Relaxed structures: Y2InGaAl2N6

The amount of Ti in Y2InGaAl2N6 was varied, by putting it in place of one Y atom (site 1 of 2) in cells of 36 and 24 atoms. In each cell the atoms and the lattice relaxed.

Ti substituting for Y (site 1 of 2) in Y2InGaAl2N6 (P1), 16.7% Ti, spin-polarized, relaxed in PBE:
36
Lattice="5.9404 0.0159 -5.3256 -2.9579 5.1529 -5.3274 2.9839 5.1655 5.3253" pbc="T T T"
N 0.861 5.291 -7.665
N 4.015 3.212 -7.155
N 3.751 6.944 -7.164
Al 3.997 3.394 -5.289
Al 3.952 6.924 -5.295
Y 1.048 5.231 -5.248
N 4.731 5.168 -4.916
N 2.145 3.232 -4.764
N -1.199 5.156 -4.789
N 5.148 8.373 -4.831
N 5.13 1.988 -4.611
N 2.183 7.142 -4.572
Ga 4.955 1.821 -2.643
In 2 3.334 -2.568
Y 4.806 5.149 -2.608
Ga 2.06 7 -2.606
In 4.997 8.527 -2.619
Y -1.082 5.132 -2.501
N 6.983 5.274 -2.177
N 1.117 5.315 -2.148
N 0.891 1.573 -1.888
N 1.163 8.619 -1.898
N 4 3.261 -1.779
N 3.821 6.952 -1.783
Al 0.991 1.693 0.048
Al 1.076 8.609 0.035
Al 3.991 3.388 0.112
Al 3.948 6.946 0.105
Y 1.115 5.206 0.155
Y 6.969 5.221 0.203
N 2.136 3.161 0.543
N 4.636 5.172 0.694
N 2.159 7.175 0.732
In 2.029 3.365 2.746
Ti 4.841 5.167 2.715
Ga 2.035 6.899 2.699

Ti substituting for Y (site 1 of 2) in Y2InGaAl2N6 (P1), 25% Ti, relaxed in PBE:
24
Lattice="2.9407 5.1101 -0.0056 -5.9642 0.0539 -5.3311 -5.9359 0.0261 5.3002" pbc="T T T"
N -3.812 3.201 -4.847
Ga -6.914 1.926 -2.669
In -3.949 3.383 -2.583
Y -1.147 5.094 -2.553
N -8.193 0.358 -2.394
N -5.2 1.768 -1.795
N -1.9 3.174 -1.778
Y -7.885 0.077 -0.036
Al -10.895 1.758 -0.009
Al -7.894 3.463 -0.005
Al -5.033 1.773 0.093
Al -1.985 3.356 0.09
Y -1.931 0.038 0.261
N -7.179 5.176 0.488
N -3.841 3.197 0.555
N -4.293 0.031 0.671
N -6.838 1.996 0.702
N -0.775 1.984 0.711
Ti -4.11 0.074 2.657
Ga -6.912 1.733 2.685
In -3.919 3.361 2.735
N -7.852 0.102 3.235
N -5.051 1.604 3.394
N -1.829 3.466 3.396
